Relaxed structures: SrNbO3

One point defect at a time was put into SrNbO3: O vacancy (6-fold site); O vacancy (4-fold site); Sr vacancy. The perfect cell has 40 atoms. Its lattice was held, and the atoms relaxed.

SrNbO3 (I4/mcm), relaxed in r2SCAN:
{"group": "I4/mcm", "cell": {"a": 5.683, "c": 8.109}, "sites": [["Nb", "4c", 0, 0, 0], ["O", "4a", 0, 0, 0.25], ["O", "8h", 0.2204, 0.2796, 0], ["Sr", "4b", 0, 0.5, 0.25]]}

A neutral O vacancy (6-fold site) in SrNbO3 (I4/mcm), 40-atom cell, relaxed in r2SCAN:
{"group": "I422", "cell": {"a": 8.037, "c": 16.218}, "sites": [["Nb", "4e", 0, 0, 0.1208], ["Nb", "4e", 0, 0, 0.3731], ["Nb", "8f", 0, 0.5, 0.1254], ["O", "2b", 0, 0, 0.5], ["O", "4c", 0, 0.5, 0], ["O", "4d", 0, 0.5, 0.25], ["O", "4e", 0, 0, 0.2497], ["O", "16k", 0.0279, 0.2501, 0.3742], ["O", "16k", 0.0287, 0.2497, 0.8766], ["Sr", "8g", 0.2475, 0.2475, 0.5], ["Sr", "8j", 0.249, 0.251, 0.75]]}

A neutral O vacancy (6-fold site) in SrNbO3 (I4/mcm), 40-atom cell, relaxed in PBEsol:
{"group": "I422", "cell": {"a": 7.994, "c": 16.143}, "sites": [["Nb", "4e", 0, 0, 0.1214], ["Nb", "4e", 0, 0, 0.3733], ["Nb", "8f", 0, 0.5, 0.1254], ["O", "2b", 0, 0, 0.5], ["O", "4c", 0, 0.5, 0], ["O", "4d", 0, 0.5, 0.25], ["O", "4e", 0, 0, 0.2493], ["O", "16k", 0.0296, 0.2501, 0.3742], ["O", "16k", 0.0302, 0.2495, 0.8767], ["Sr", "8g", 0.2478, 0.2478, 0.5], ["Sr", "8j", 0.2488, 0.2512, 0.75]]}

A neutral O vacancy (4-fold site) in SrNbO3 (I4/mcm), 40-atom cell, relaxed in r2SCAN:
{"group": "Imm2", "cell": {"a": 8.037, "b": 16.218, "c": 8.037}, "sites": [["Nb", "4c", 0.2429, 0.5, 0.7507], ["Nb", "4c", 0.2498, 0.5, 0.25], ["Nb", "8e", 0.2498, 0.2504, 0.7505], ["O", "2a", 0, 0, 0.2645], ["O", "2a", 0, 0, 0.7351], ["O", "2b", 0, 0.5, 0.2688], ["O", "4c", 0.2304, 0.5, 0.9997], ["O", "4c", 0.2389, 0, 0.0007], ["O", "4d", 0, 0.2465, 0.2211], ["O", "4d", 0, 0.2466, 0.7831], ["O", "8e", 0.2196, 0.2493, 0.5007], ["O", "8e", 0.2425, 0.3751, 0.7502], ["O", "8e", 0.2479, 0.3751, 0.2504], ["Sr", "4d", 0, 0.1225, 0.002], ["Sr", "4d", 0, 0.1238, 0.4979], ["Sr", "4d", 0, 0.3742, 0.0015], ["Sr", "4d", 0, 0.3754, 0.4966]]}

A neutral O vacancy (4-fold site) in SrNbO3 (I4/mcm), 40-atom cell, relaxed in PBEsol:
{"group": "Imm2", "cell": {"a": 7.994, "b": 16.143, "c": 7.994}, "sites": [["Nb", "4c", 0.2437, 0, 0.7508], ["Nb", "4c", 0.2498, 0, 0.2499], ["Nb", "8e", 0.2499, 0.2496, 0.7504], ["O", "2a", 0, 0, 0.272], ["O", "2b", 0, 0.5, 0.2665], ["O", "2b", 0, 0.5, 0.7331], ["O", "4c", 0.2281, 0, 0.9997], ["O", "4c", 0.237, 0.5, 0.0008], ["O", "4d", 0, 0.2537, 0.7852], ["O", "4d", 0, 0.2539, 0.2191], ["O", "8e", 0.2176, 0.2507, 0.5007], ["O", "8e", 0.2419, 0.1248, 0.7502], ["O", "8e", 0.2477, 0.125, 0.2502], ["Sr", "4d", 0, 0.1243, 0.4964], ["Sr", "4d", 0, 0.1257, 0.0009], ["Sr", "4d", 0, 0.3759, 0.4984], ["Sr", "4d", 0, 0.3775, 0.0013]]}

A neutral Sr vacancy in SrNbO3 (I4/mcm), 40-atom cell, relaxed in r2SCAN:
{"group": "I-4m2", "cell": {"a": 8.037, "c": 16.218}, "sites": [["Nb", "16j", 0.2483, 0.2485, 0.376], ["O", "8g", 0.2413, 0.2413, 0], ["O", "8h", 0.2489, 0.2511, 0.75], ["O", "8i", 0, 0.2295, 0.8739], ["O", "8i", 0, 0.2383, 0.3715], ["O", "8i", 0, 0.2691, 0.1261], ["O", "8i", 0, 0.2748, 0.6267], ["Sr", "2a", 0, 0, 0], ["Sr", "2c", 0, 0.5, 0.25], ["Sr", "2d", 0, 0.5, 0.75], ["Sr", "4e", 0, 0, 0.252], ["Sr", "4f", 0, 0.5, 0.0002]]}

A neutral Sr vacancy in SrNbO3 (I4/mcm), 40-atom cell, relaxed in PBEsol:
{"group": "I-4m2", "cell": {"a": 7.994, "c": 16.143}, "sites": [["Nb", "16j", 0.2484, 0.2487, 0.3759], ["O", "8g", 0.2411, 0.2411, 0], ["O", "8h", 0.2486, 0.2514, 0.75], ["O", "8i", 0, 0.2247, 0.8737], ["O", "8i", 0, 0.2338, 0.3715], ["O", "8i", 0, 0.2737, 0.1263], ["O", "8i", 0, 0.2791, 0.6264], ["Sr", "2a", 0, 0, 0], ["Sr", "2c", 0, 0.5, 0.25], ["Sr", "2d", 0, 0.5, 0.75], ["Sr", "4e", 0, 0, 0.2519], ["Sr", "4f", 0, 0.5, 0.0003]]}
